Relaxed structures: Sc6Al2CN

In Sc6Al2CN, one Al atom in 6 was replaced by Co, Zn or Ge. All runs used one cell of 30 atoms, in which the atoms and the lattice relaxed.

Sc6Al2CN (I4/mmm), relaxed in r2SCAN:
{"group": "I4/mmm", "cell": {"a": 6.296, "c": 8.903}, "sites": [["Al", "4d", 0, 0.5, 0.25], ["C", "2a", 0, 0, 0], ["N", "2b", 0, 0, 0.5], ["Sc", "4e", 0, 0, 0.2509], ["Sc", "8h", 0.2491, 0.2491, 0.5]]}

Sc6Al2CN (started in I4/mmm), relaxed in PBEsol:
{"group": "Fm-3m", "cell": {"a": 8.836}, "sites": [["Al", "8c", 0.25, 0.25, 0.25], ["C", "4a", 0, 0, 0], ["N", "4b", 0, 0, 0.5], ["Sc", "24e", 0, 0, 0.251]]}

Co substituting for Al in Sc6Al2CN (I4/mmm), 1 in 6, spin-polarized, relaxed in r2SCAN:
{"group": "I-4m2", "cell": {"a": 6.292, "c": 26.706}, "sites": [["Al", "2a", 0, 0, 0], ["Al", "4e", 0, 0, 0.1664], ["Al", "4e", 0, 0, 0.3331], ["C", "2c", 0, 0.5, 0.25], ["C", "4f", 0, 0.5, 0.5839], ["Co", "2b", 0, 0, 0.5], ["N", "2d", 0, 0.5, 0.75], ["N", "4f", 0, 0.5, 0.0835], ["Sc", "4f", 0, 0.5, 0.0002], ["Sc", "4f", 0, 0.5, 0.166], ["Sc", "4f", 0, 0.5, 0.6667], ["Sc", "8h", 0.2491, 0.2509, 0.75], ["Sc", "16j", 0.2456, 0.2471, 0.4184]]}

Co substituting for Al in Sc6Al2CN (I4/mmm), 1 in 6, spin-polarized, relaxed in PBEsol:
{"group": "I-4m2", "cell": {"a": 6.236, "c": 26.464}, "sites": [["Al", "2a", 0, 0, 0], ["Al", "4e", 0, 0, 0.166], ["Al", "4e", 0, 0, 0.3328], ["C", "2c", 0, 0.5, 0.25], ["C", "4f", 0, 0.5, 0.5837], ["Co", "2b", 0, 0, 0.5], ["N", "2d", 0, 0.5, 0.75], ["N", "4f", 0, 0.5, 0.0834], ["Sc", "4f", 0, 0.5, 0.0003], ["Sc", "4f", 0, 0.5, 0.1658], ["Sc", "4f", 0, 0.5, 0.6665], ["Sc", "8h", 0.249, 0.251, 0.75], ["Sc", "16j", 0.2437, 0.2453, 0.4194]]}

Zn substituting for Al in Sc6Al2CN (I4/mmm), 1 in 6, relaxed in r2SCAN:
{"group": "I-4m2", "cell": {"a": 6.293, "c": 26.692}, "sites": [["Al", "2a", 0, 0, 0], ["Al", "4e", 0, 0, 0.1663], ["Al", "4e", 0, 0, 0.3334], ["C", "2c", 0, 0.5, 0.25], ["C", "4f", 0, 0.5, 0.5834], ["N", "2d", 0, 0.5, 0.75], ["N", "4f", 0, 0.5, 0.0832], ["Sc", "4f", 0, 0.5, 0.0002], ["Sc", "4f", 0, 0.5, 0.1662], ["Sc", "4f", 0, 0.5, 0.6668], ["Sc", "8h", 0.2491, 0.2509, 0.75], ["Sc", "16j", 0.248, 0.2496, 0.4174], ["Zn", "2b", 0, 0, 0.5]]}

Zn substituting for Al in Sc6Al2CN (I4/mmm), 1 in 6, relaxed in PBEsol:
{"group": "I-4m2", "cell": {"a": 6.245, "c": 26.49}, "sites": [["Al", "2a", 0, 0, 0], ["Al", "4e", 0, 0, 0.1663], ["Al", "4e", 0, 0, 0.3334], ["C", "2c", 0, 0.5, 0.25], ["C", "4f", 0, 0.5, 0.5834], ["N", "2d", 0, 0.5, 0.75], ["N", "4f", 0, 0.5, 0.0832], ["Sc", "4f", 0, 0.5, 0.0002], ["Sc", "4f", 0, 0.5, 0.1661], ["Sc", "4f", 0, 0.5, 0.6668], ["Sc", "8h", 0.249, 0.251, 0.75], ["Sc", "16j", 0.2479, 0.2497, 0.4175], ["Zn", "2b", 0, 0, 0.5]]}

Ge substituting for Al in Sc6Al2CN (I4/mmm), 1 in 6, relaxed in r2SCAN:
{"group": "I-4m2", "cell": {"a": 6.28, "c": 26.643}, "sites": [["Al", "2a", 0, 0, 0], ["Al", "4e", 0, 0, 0.1663], ["Al", "4e", 0, 0, 0.3336], ["C", "2c", 0, 0.5, 0.25], ["C", "4f", 0, 0.5, 0.5829], ["Ge", "2b", 0, 0, 0.5], ["N", "2d", 0, 0.5, 0.75], ["N", "4f", 0, 0.5, 0.0829], ["Sc", "4f", 0, 0.5, 0.0002], ["Sc", "4f", 0, 0.5, 0.1661], ["Sc", "4f", 0, 0.5, 0.6668], ["Sc", "8h", 0.2491, 0.2509, 0.75], ["Sc", "16j", 0.2491, 0.2508, 0.417]]}

Ge substituting for Al in Sc6Al2CN (I4/mmm), 1 in 6, relaxed in PBEsol:
{"group": "I-4m2", "cell": {"a": 6.232, "c": 26.437}, "sites": [["Al", "2a", 0, 0, 0], ["Al", "4e", 0, 0, 0.1663], ["Al", "4e", 0, 0, 0.3336], ["C", "2c", 0, 0.5, 0.25], ["C", "4f", 0, 0.5, 0.583], ["Ge", "2b", 0, 0, 0.5], ["N", "2d", 0, 0.5, 0.75], ["N", "4f", 0, 0.5, 0.083], ["Sc", "4f", 0, 0.5, 0.0003], ["Sc", "4f", 0, 0.5, 0.1661], ["Sc", "4f", 0, 0.5, 0.6668], ["Sc", "8h", 0.249, 0.251, 0.75], ["Sc", "16j", 0.2486, 0.2505, 0.4171]]}
